Crystal record: TiNbSnC (P-6m2)

TiNbSnC was built from TiNbGaC (P-6m2) by replacing Ga by Sn.

Method
Structure relaxed by r2SCAN in our DFT code. Relaxed separately: the hybrid HSE06 (our DFT code) and PBEsol (our DFT code).

Computing times, on virtual CPUs of a shared AMD EPYC server
Method | k-points | One run
r2SCAN (our DFT code) | 14×14×3 | 57 s on 1 CPU
PBEsol (our DFT code) | 14×14×3 | 28 s on 1 CPU
rMS-RPBEl (VASP) | 14×14×3 | not given
MS2 (GPAW) | 14×14×3 | not given
HSE06 (our DFT code) | 11×11×3 | 60 s on 6 CPUs
One run is the wall time to compute the 8-atom cell from scratch, at fixed geometry with those k-points, plus any analysis of its bands, orbitals and charges, which differs between methods.

The formation energy's elemental references include diamond-cubic C. The resistivity is only the part that phonons cause in a perfect, ordered crystal, by the Boltzmann equation with harmonic phonons and no thermal expansion. In tests, half of 74 compounds measured 1.1 to 2 times r2SCAN's value, or 1.2 to 2.1 times PBEsol's, in part from their defects. A quarter measured more, carbides often several times as much, and a few about a third less than was computed. The mean over directions is the inverse of the mean conductivity, and is near a polycrystal's value. HSE06 tends to make a metal's bands too wide and its moments too large, so a GGA is often nearer to measurement.

Properties
Method | Formation energy (eV/atom) | Volume per atom (Å³) | Resistivity from phonons at 300 K (mean over directions), in μΩ cm | Bulk modulus (GPa)
r2SCAN | −0.679 | 15.27 | 31.8 | n/a
HSE06 | −0.697 | 15.05 | n/a | n/a
PBEsol | −0.689 | 14.93 | 26.2 | 166

It has no band gap in r2SCAN, and the states at the Fermi level are mainly Nb d and Ti d. It has none in HSE06 either.

Stability
At 0 K, r2SCAN finds no imaginary vibration in a supercell of 400 atoms.

Structure
data_TiNbSnC
_symmetry_space_group_name_H-M 'P-6m2'
_symmetry_Int_Tables_number 187
_cell_length_a 3.176
_cell_length_b 3.176
_cell_length_c 13.983
_cell_angle_alpha 90
_cell_angle_beta 90
_cell_angle_gamma 120
loop_
_atom_site_label
_atom_site_fract_x
_atom_site_fract_y
_atom_site_fract_z
C1 0.3333 0.6667 0.2571
Ti1 0.6667 0.3333 0.3345
Sn1 0.6667 0.3333 0
Sn2 0 0 0.5
Nb1 0 0 0.168